Relaxed structures: GeBiSbSe4

In a sheet of GeBiSbSe4, a fraction x of the Ge atoms was replaced by Sn. Every composition used one cell of 21 atoms with 3 of these sites, and the atoms and the in-plane lattice relaxed.

A sheet of SnGe2Bi3Sb3Se12, relaxed in PBEsol (VASP):
21
Lattice="6.0267 3.4795 0 -6.0267 3.4795 0 0 0 23.4035" pbc="T T F"
Se 0.003 0.002 6.517
Se -2.012 3.481 6.517
Se 2.009 3.477 6.517
Sb -4.018 2.322 8.048
Sb 0.002 2.318 8.048
Sb 4.016 2.318 8.048
Se -2.009 1.16 9.915
Se 2.009 1.16 9.901
Se 0 4.639 9.915
Bi 0.004 0.002 11.872
Bi -2.013 3.482 11.872
Bi 2.009 3.475 11.872
Se -0.006 2.323 13.536
Se 4.024 2.323 13.536
Se 2.009 5.792 13.536
Ge -2.009 1.16 15.664
Sn 2.009 1.16 15.696
Ge 0 4.639 15.664
Se -1.863 3.395 16.977
Se 5.881 3.395 16.977
Se 2.009 3.648 16.977

A sheet of Sn2GeBi3Sb3Se12, relaxed in PBEsol (VASP):
21
Lattice="6.0667 3.5026 0 -6.0667 3.5026 0 0 0 23.4627" pbc="T T F"
Se -6.064 3.501 6.554
Se -2.022 3.506 6.554
Se 2.02 3.501 6.554
Sb -4.048 2.337 8.07
Sb 0.003 2.337 8.07
Sb -2.022 5.834 8.07
Se -2.022 1.168 9.934
Se 2.022 1.168 9.917
Se 0 4.67 9.917
Bi -6.064 3.501 11.865
Bi -2.022 3.506 11.865
Bi 2.019 3.501 11.865
Se -4.038 2.331 13.518
Se -0.006 2.331 13.518
Se 4.044 2.342 13.518
Ge -2.022 1.168 15.728
Sn 2.022 1.168 15.723
Sn 0 4.67 15.723
Se -0.127 0.073 17.091
Se -2.022 3.356 17.091
Se 2.149 3.576 17.091

A sheet of SnBiSbSe4, relaxed in PBEsol (VASP):
21
Lattice="6.1018 3.5229 0 -6.1018 3.5229 0 0 0 23.5219" pbc="T T F"
Se 0 0 6.586
Se -2.034 3.523 6.586
Se 2.034 3.523 6.586
Sb -4.068 2.349 8.088
Sb 0 2.349 8.088
Sb 4.068 2.349 8.088
Se -2.034 1.174 9.931
Se 2.034 1.174 9.931
Se 0 4.697 9.931
Bi 0 0 11.855
Bi -2.034 3.523 11.855
Bi 2.034 3.523 11.855
Se -4.068 2.349 13.501
Se 0 2.349 13.501
Se 4.068 2.349 13.501
Sn -2.034 1.174 15.779
Sn 2.034 1.174 15.779
Sn 0 4.697 15.779
Se 0 0 17.216
Se -2.034 3.523 17.216
Se 2.034 3.523 17.216
